Relaxed structures: GaAs

One point defect at a time was put into GaAs: Ga-on-As antisite; Ga vacancy; As-on-Ga antisite. The perfect cell has 54 atoms. Its lattice was held, and the atoms relaxed.

A neutral Ga-on-As antisite in GaAs (F-43m), 54-atom cell, spin-polarized, relaxed in PBE:
{"group": "F-43m", "cell": {"a": 17.235}, "sites": [["As", "16e", 0.0833, 0.0833, 0.0833], ["As", "16e", 0.0834, 0.0834, 0.4166], ["As", "24g", 0.0832, 0.25, 0.25], ["As", "48h", 0.0832, 0.0832, 0.7498], ["Ga", "4a", 0, 0, 0], ["Ga", "4d", 0.25, 0.25, 0.75], ["Ga", "16e", 0.1668, 0.1668, 0.3332], ["Ga", "16e", 0.1671, 0.1671, 0.6671], ["Ga", "24f", 0, 0, 0.3334], ["Ga", "48h", 0.0002, 0.1666, 0.8334]]}

A neutral Ga vacancy in GaAs (F-43m), 54-atom cell, spin-polarized, relaxed in PBE:
{"group": "F-43m", "cell": {"a": 17.235}, "sites": [["As", "4a", 0, 0, 0], ["As", "16e", 0.1668, 0.1668, 0.6668], ["As", "16e", 0.1734, 0.1734, 0.3266], ["As", "24f", 0, 0, 0.3334], ["As", "48h", 0.0007, 0.1666, 0.1666], ["Ga", "16e", 0.0833, 0.0833, 0.5833], ["Ga", "16e", 0.0833, 0.0833, 0.9167], ["Ga", "24g", 0.0827, 0.25, 0.75], ["Ga", "48h", 0.0858, 0.0858, 0.2518]]}

A neutral As-on-Ga antisite in GaAs (F-43m), 54-atom cell, spin-polarized, relaxed in PBE:
{"group": "F-43m", "cell": {"a": 17.235}, "sites": [["As", "4a", 0, 0, 0], ["As", "4d", 0.25, 0.25, 0.75], ["As", "16e", 0.0833, 0.0833, 0.4167], ["As", "16e", 0.0869, 0.0869, 0.0869], ["As", "24g", 0.0836, 0.25, 0.25], ["As", "48h", 0.0833, 0.0833, 0.7497], ["Ga", "16e", 0.1665, 0.1665, 0.3335], ["Ga", "16e", 0.1668, 0.1668, 0.6668], ["Ga", "24f", 0, 0, 0.3336], ["Ga", "48h", 0.0009, 0.1676, 0.8324]]}
